Relaxed structures: MnNiSTe

One point defect at a time was put into MnNiSTe: Ni-on-S antisite; Te vacancy; Mn-on-Te antisite. The perfect cell has 28 atoms. Its lattice was held, and the atoms relaxed.

MnNiSTe (R3m), spin-polarized, relaxed in rVV10:
{"group": "R3m", "cell": {"a": 3.858, "c": 19.15}, "sites": [["Mn", "3a", 0, 0, 0.4004], ["Ni", "3a", 0, 0, 0.9997], ["S", "3a", 0, 0, 0.1161], ["Te", "3a", 0, 0, 0.6065]]}

A neutral Ni-on-S antisite in MnNiSTe (R3m), 28-atom cell, spin-polarized, relaxed in r2SCAN+rVV10:
{"group": "R3", "cell": {"a": 10.318, "c": 18.622}, "sites": [["Mn", "3a", 0, 0, 0.3934], ["Mn", "9b", 0.0498, 0.2387, 0.0853], ["Mn", "9b", 0.1297, 0.6931, 0.3914], ["Ni", "3a", 0, 0, 0.0303], ["Ni", "3a", 0, 0, 0.159], ["Ni", "9b", 0.0299, 0.239, 0.6572], ["Ni", "9b", 0.1494, 0.7211, 0.9915], ["S", "9b", 0.0254, 0.2226, 0.7759], ["S", "9b", 0.1386, 0.7007, 0.11], ["Te", "3a", 0, 0, 0.6063], ["Te", "9b", 0.0498, 0.224, 0.258], ["Te", "9b", 0.1573, 0.7173, 0.6204]]}

A neutral Ni-on-S antisite in MnNiSTe (R3m), 28-atom cell, spin-polarized, relaxed in rVV10:
{"group": "R3", "cell": {"a": 10.208, "c": 19.15}, "sites": [["Mn", "3a", 0, 0, 0.6043], ["Mn", "9b", 0.0278, 0.796, 0.2743], ["Mn", "9b", 0.1472, 0.436, 0.5842], ["Ni", "3a", 0, 0, 0.8459], ["Ni", "3a", 0, 0, 0.9765], ["Ni", "9b", 0.0558, 0.8182, 0.6718], ["Ni", "9b", 0.1231, 0.4287, 0.0057], ["S", "9b", 0.0402, 0.8069, 0.5554], ["S", "9b", 0.1368, 0.4432, 0.8889], ["Te", "3a", 0, 0, 0.3948], ["Te", "9b", 0.0521, 0.8216, 0.0507], ["Te", "9b", 0.1603, 0.4425, 0.4089]]}

A neutral Te vacancy in MnNiSTe (R3m), 28-atom cell, spin-polarized, relaxed in r2SCAN+rVV10 (doubtful):
{"group": "R3", "cell": {"a": 10.318, "c": 18.622}, "sites": [["Mn", "3a", 0, 0, 0.8278], ["Mn", "9b", 0.0263, 0.2329, 0.4909], ["Mn", "9b", 0.1273, 0.7186, 0.8335], ["Ni", "3a", 0, 0, 0.4206], ["Ni", "9b", 0.0302, 0.1575, 0.09], ["Ni", "9b", 0.1521, 0.7296, 0.425], ["S", "3a", 0, 0, 0.5392], ["S", "9b", 0.0456, 0.2253, 0.2097], ["S", "9b", 0.1588, 0.7357, 0.5439], ["Te", "9b", 0.0664, 0.2578, 0.7101], ["Te", "9b", 0.1426, 0.7327, 0.0421]]}

A neutral Te vacancy in MnNiSTe (R3m), 28-atom cell, spin-polarized, relaxed in rVV10:
{"group": "R3", "cell": {"a": 10.208, "c": 19.15}, "sites": [["Mn", "3a", 0, 0, 0.1703], ["Mn", "9b", 0.0522, 0.7939, 0.8325], ["Mn", "9b", 0.1224, 0.4344, 0.1792], ["Ni", "3a", 0, 0, 0.5809], ["Ni", "9b", 0.0622, 0.8187, 0.2388], ["Ni", "9b", 0.1702, 0.0339, 0.9053], ["S", "3a", 0, 0, 0.4653], ["S", "9b", 0.0745, 0.8262, 0.1224], ["S", "9b", 0.1528, 0.4375, 0.4571], ["Te", "9b", 0.0682, 0.8077, 0.6275], ["Te", "9b", 0.1387, 0.4049, 0.9573]]}

A neutral Mn-on-Te antisite in MnNiSTe (R3m), 28-atom cell, spin-polarized, relaxed in r2SCAN+rVV10 (doubtful):
{"group": "R3", "cell": {"a": 10.318, "c": 18.622}, "sites": [["Mn", "3a", 0, 0, 0.8157], ["Mn", "3a", 0, 0, 0.9748], ["Mn", "9b", 0.0266, 0.2349, 0.4957], ["Mn", "9b", 0.1308, 0.7216, 0.8357], ["Ni", "3a", 0, 0, 0.424], ["Ni", "9b", 0.0317, 0.1587, 0.0898], ["Ni", "9b", 0.1491, 0.7295, 0.4282], ["S", "3a", 0, 0, 0.5424], ["S", "9b", 0.0479, 0.2251, 0.2102], ["S", "9b", 0.1636, 0.7273, 0.5491], ["Te", "9b", 0.0656, 0.2595, 0.7133], ["Te", "9b", 0.1428, 0.7346, 0.0452]]}

A neutral Mn-on-Te antisite in MnNiSTe (R3m), 28-atom cell, spin-polarized, relaxed in rVV10:
{"group": "R3", "cell": {"a": 10.208, "c": 19.15}, "sites": [["Mn", "3a", 0, 0, 0.0165], ["Mn", "3a", 0, 0, 0.1762], ["Mn", "9b", 0.0577, 0.8002, 0.8316], ["Mn", "9b", 0.1217, 0.4341, 0.1757], ["Ni", "3a", 0, 0, 0.5761], ["Ni", "9b", 0.0624, 0.8148, 0.2348], ["Ni", "9b", 0.1631, 0.0342, 0.9089], ["S", "3a", 0, 0, 0.4608], ["S", "9b", 0.0654, 0.8276, 0.117], ["S", "9b", 0.1564, 0.4379, 0.4551], ["Te", "9b", 0.0658, 0.8092, 0.6264], ["Te", "9b", 0.14, 0.4089, 0.9546]]}
